Relaxed structures: MnP

Films of MnP with (001) faces were cut to different thicknesses. Each has the bulk's composition, and bare surfaces. The in-plane lattice was held at the bulk's, and all atoms relaxed.

MnP (Pnma), spin-polarized, relaxed in PBEsol (GPAW):
{"group": "Pnma", "cell": {"a": 5.156, "b": 3.09, "c": 5.809}, "sites": [["Mn", "4c", 0.0051, 0.25, 0.8045], ["P", "4c", 0.1857, 0.25, 0.4322]]}

MnP (Pnma), spin-polarized, relaxed in LDA (CP2K):
{"group": "Pnma", "cell": {"a": 5.099, "b": 3.078, "c": 5.743}, "sites": [["Mn", "4c", 0.005, 0.25, 0.8044], ["P", "4c", 0.1872, 0.25, 0.431]]}

The (001) surface of MnP (Pnma), 5.8 Å film, spin-polarized, relaxed in PBEsol (GPAW):
8
Lattice="5.1558 0 0 0 3.0896 0 0 0 18.0104" pbc="T T F"
P 3.572 0.772 6.452
Mn 5.062 2.317 7.311
Mn 2.592 2.317 7.825
P 1.042 0.772 8.549
P 4.113 2.317 9.461
Mn 2.564 0.772 10.185
Mn 0.094 0.772 10.699
P 1.583 2.317 11.558

The (001) surface of MnP (Pnma), 5.8 Å film, spin-polarized, relaxed in LDA (CP2K):
8
Lattice="5.099 0 0 0 3.0777 0 0 0 18.0104" pbc="T T F"
P 3.54 0.769 6.485
Mn 5.008 2.308 7.342
Mn 2.569 2.308 7.839
P 1.051 0.769 8.54
P 4.048 2.308 9.47
Mn 2.53 0.769 10.171
Mn 0.091 0.769 10.669
P 1.559 2.308 11.525

The (001) surface of MnP (Pnma), 8.7 Å film, spin-polarized, relaxed in PBEsol (GPAW):
12
Lattice="5.1558 0 0 0 3.0896 0 0 0 20.9076" pbc="T T F"
P 3.565 0.772 6.472
Mn 5.077 2.317 7.283
Mn 2.577 2.317 7.834
P 0.998 0.772 8.598
P 4.16 2.317 9.421
Mn 2.599 0.772 10.155
Mn 0.021 0.772 10.752
P 1.582 2.317 11.486
P 3.576 0.772 12.31
Mn 5.155 2.317 13.073
Mn 2.499 2.317 13.625
P 0.988 0.772 14.435

The (001) surface of MnP (Pnma), 11.6 Å film, spin-polarized, relaxed in PBEsol (GPAW):
16
Lattice="5.1558 0 0 0 3.0896 0 0 0 23.8047" pbc="T T F"
P 3.564 0.772 6.469
Mn 5.077 2.317 7.274
Mn 2.577 2.317 7.831
P 0.994 0.772 8.584
P 4.168 2.317 9.415
Mn 2.594 0.772 10.146
Mn 0.027 0.772 10.761
P 1.617 2.317 11.512
P 3.539 0.772 12.293
Mn 5.129 2.317 13.044
Mn 2.561 2.317 13.659
P 0.988 0.772 14.389
P 4.162 2.317 15.22
Mn 2.579 0.772 15.973
Mn 0.079 0.772 16.531
P 1.592 2.317 17.336
